Relaxed structures: Nb3ZrCN3

Biaxial strain was applied to Nb3ZrCN3 in the (001) plane. Positive strain is tensile. Indices refer to the conventional cell of the ordered crystal (Pm). The atoms and the rest of the lattice relaxed, so that the only stress is the imposed one.

Nb3ZrCN3 (Pm), relaxed in PBEsol (VASP):
{"group": "Pm", "cell": {"a": 5.257, "b": 3.03, "c": 5.46, "beta": 90.39}, "sites": [["C", "1a", 0.9944, 0, 0.504], ["N", "1a", 0.9942, 0, 0.9971], ["N", "1b", 0.5043, 0.5, 0.5068], ["N", "1b", 0.5057, 0.5, 0.9928], ["Nb", "1a", 0.6668, 0, 0.7502], ["Nb", "1b", 0.1633, 0.5, 0.7453], ["Nb", "1b", 0.8352, 0.5, 0.2557], ["Zr", "1a", 0.3361, 0, 0.2481]]}

Nb3ZrCN3 (Pm), -2.4% biaxial strain in the (001) plane, relaxed in PBEsol (VASP):
{"group": "Pm", "cell": {"a": 5.131, "b": 2.957, "c": 5.531, "beta": 90.31}, "sites": [["C", "1a", 0.9948, 0, 0.5039], ["N", "1a", 0.9945, 0, 0.997], ["N", "1b", 0.504, 0.5, 0.5072], ["N", "1b", 0.5054, 0.5, 0.9925], ["Nb", "1a", 0.6661, 0, 0.7496], ["Nb", "1b", 0.1643, 0.5, 0.7457], ["Nb", "1b", 0.8351, 0.5, 0.2554], ["Zr", "1a", 0.3358, 0, 0.2487]]}

Nb3ZrCN3 (Pm), -1.2% biaxial strain in the (001) plane, relaxed in PBEsol (VASP):
{"group": "Pm", "cell": {"a": 5.194, "b": 2.993, "c": 5.496, "beta": 90.35}, "sites": [["C", "1a", 0.9946, 0, 0.5039], ["N", "1a", 0.9944, 0, 0.997], ["N", "1b", 0.5041, 0.5, 0.507], ["N", "1b", 0.5055, 0.5, 0.9926], ["Nb", "1a", 0.6665, 0, 0.7499], ["Nb", "1b", 0.1638, 0.5, 0.7455], ["Nb", "1b", 0.8352, 0.5, 0.2556], ["Zr", "1a", 0.3359, 0, 0.2484]]}

Nb3ZrCN3 (Pm), +1.2% biaxial strain in the (001) plane, relaxed in PBEsol (VASP):
{"group": "Pm", "cell": {"a": 5.32, "b": 3.066, "c": 5.424, "beta": 90.42}, "sites": [["C", "1a", 0.9942, 0, 0.504], ["N", "1a", 0.9941, 0, 0.9971], ["N", "1b", 0.5045, 0.5, 0.5065], ["N", "1b", 0.5058, 0.5, 0.993], ["Nb", "1a", 0.6672, 0, 0.7504], ["Nb", "1b", 0.1628, 0.5, 0.7452], ["Nb", "1b", 0.8351, 0.5, 0.2558], ["Zr", "1a", 0.3363, 0, 0.248]]}

Nb3ZrCN3 (Pm), +2.4% biaxial strain in the (001) plane, relaxed in PBEsol (VASP):
{"group": "Pm", "cell": {"a": 5.384, "b": 3.103, "c": 5.388, "beta": 90.42}, "sites": [["C", "1a", 0.9941, 0, 0.5041], ["N", "1a", 0.9938, 0, 0.9972], ["N", "1b", 0.5048, 0.5, 0.5062], ["N", "1b", 0.5059, 0.5, 0.9931], ["Nb", "1a", 0.6676, 0, 0.7505], ["Nb", "1b", 0.1623, 0.5, 0.7452], ["Nb", "1b", 0.8352, 0.5, 0.2558], ["Zr", "1a", 0.3365, 0, 0.2479]]}

Nb3ZrCN3 (Pm), +2.4% biaxial strain in the (001) plane, other dimensions held, relaxed in PBEsol (VASP):
{"group": "Pm", "cell": {"a": 5.384, "b": 3.103, "c": 5.46, "beta": 90.4}, "sites": [["C", "1a", 0.994, 0, 0.5042], ["N", "1a", 0.9937, 0, 0.997], ["N", "1b", 0.5047, 0.5, 0.5067], ["N", "1b", 0.5059, 0.5, 0.9929], ["Nb", "1a", 0.6673, 0, 0.7505], ["Nb", "1b", 0.1621, 0.5, 0.7446], ["Nb", "1b", 0.8357, 0.5, 0.2564], ["Zr", "1a", 0.3366, 0, 0.2477]]}
